Relaxed structures: PdF3

In PdF3, one Pd atom in 9 (site 1 of 2) was replaced by Cu or Au. All runs used one cell of 36 atoms, in which the atoms and the lattice relaxed.

PdF3 (P321), relaxed in r2SCAN:
{"group": "P321", "cell": {"a": 5.495, "c": 7.033}, "sites": [["F", "3f", 0, 0.422, 0.5], ["F", "6g", 0.1164, 0.7823, 0.825], ["Pd", "1a", 0, 0, 0], ["Pd", "2d", "1/3", "2/3", 0.6626]]}

Cu substituting for Pd (site 1 of 2) in PdF3 (P321), 1 in 9, spin-polarized, relaxed in r2SCAN:
{"group": "R3", "cell": {"a": 9.031, "c": 21.472}, "sites": [["Cu", "3a", 0, 0, 0.0002], ["F", "9b", 0.0505, 0.1905, 0.943], ["F", "9b", 0.056, 0.8646, 0.0584], ["F", "9b", 0.0647, 0.8567, 0.393], ["F", "9b", 0.0681, 0.2094, 0.2729], ["F", "9b", 0.0763, 0.2034, 0.6036], ["F", "9b", 0.0767, 0.8706, 0.7295], ["F", "9b", 0.2011, 0.4118, 0.164], ["F", "9b", 0.2034, 0.7862, 0.5002], ["F", "9b", 0.2082, 0.7911, 0.8356], ["Pd", "3a", 0, 0, 0.3327], ["Pd", "3a", 0, 0, 0.6671], ["Pd", "9b", 0.0065, 0.6681, 0.7799], ["Pd", "9b", 0.0067, 0.3361, 0.5534]]}

Cu substituting for Pd (site 1 of 2) in PdF3 (P321), 1 in 9, spin-polarized, relaxed in PBEsol:
{"group": "R3", "cell": {"a": 9.238, "c": 21.125}, "sites": [["Cu", "3a", 0, 0, 0.0001], ["F", "9b", 0.0438, 0.1863, 0.9419], ["F", "9b", 0.0477, 0.8555, 0.3926], ["F", "9b", 0.0478, 0.8599, 0.058], ["F", "9b", 0.0482, 0.1942, 0.2737], ["F", "9b", 0.0526, 0.8572, 0.7267], ["F", "9b", 0.0551, 0.1944, 0.6071], ["F", "9b", 0.1962, 0.4042, 0.1662], ["F", "9b", 0.1964, 0.7909, 0.5], ["F", "9b", 0.2029, 0.4067, 0.8337], ["Pd", "3a", 0, 0, 0.3327], ["Pd", "3a", 0, 0, 0.6673], ["Pd", "9b", 0.0022, 0.6731, 0.1129], ["Pd", "9b", 0.0061, 0.3373, 0.5538]]}

Au substituting for Pd (site 1 of 2) in PdF3 (P321), 1 in 9, relaxed in r2SCAN:
{"group": "R3", "cell": {"a": 9.488, "c": 21.308}, "sites": [["Au", "3a", 0, 0, 0.0001], ["F", "9b", 0.0299, 0.1832, 0.6093], ["F", "9b", 0.0354, 0.8491, 0.7253], ["F", "9b", 0.0393, 0.8553, 0.3922], ["F", "9b", 0.0414, 0.8458, 0.0616], ["F", "9b", 0.0427, 0.1971, 0.9391], ["F", "9b", 0.0433, 0.1854, 0.2723], ["F", "9b", 0.1923, 0.3915, 0.5004], ["F", "9b", 0.1933, 0.806, 0.8324], ["F", "9b", 0.1955, 0.7981, 0.1673], ["Pd", "3a", 0, 0, 0.3328], ["Pd", "3a", 0, 0, 0.6671], ["Pd", "9b", 0.0011, 0.6622, 0.1135], ["Pd", "9b", 0.0016, 0.3389, 0.8865]]}

Au substituting for Pd (site 1 of 2) in PdF3 (P321), 1 in 9, relaxed in PBEsol:
{"group": "R3", "cell": {"a": 9.395, "c": 21.317}, "sites": [["Au", "3a", 0, 0, 0], ["F", "9b", 0.0383, 0.1873, 0.6085], ["F", "9b", 0.0419, 0.853, 0.7256], ["F", "9b", 0.0469, 0.8493, 0.0617], ["F", "9b", 0.047, 0.8595, 0.3931], ["F", "9b", 0.0481, 0.1983, 0.9386], ["F", "9b", 0.0487, 0.1879, 0.2724], ["F", "9b", 0.1961, 0.3993, 0.5001], ["F", "9b", 0.198, 0.8014, 0.8324], ["F", "9b", 0.1987, 0.7945, 0.1676], ["Pd", "3a", 0, 0, 0.3331], ["Pd", "3a", 0, 0, 0.6669], ["Pd", "9b", 0.0006, 0.6621, 0.1139], ["Pd", "9b", 0.0016, 0.3387, 0.8861]]}
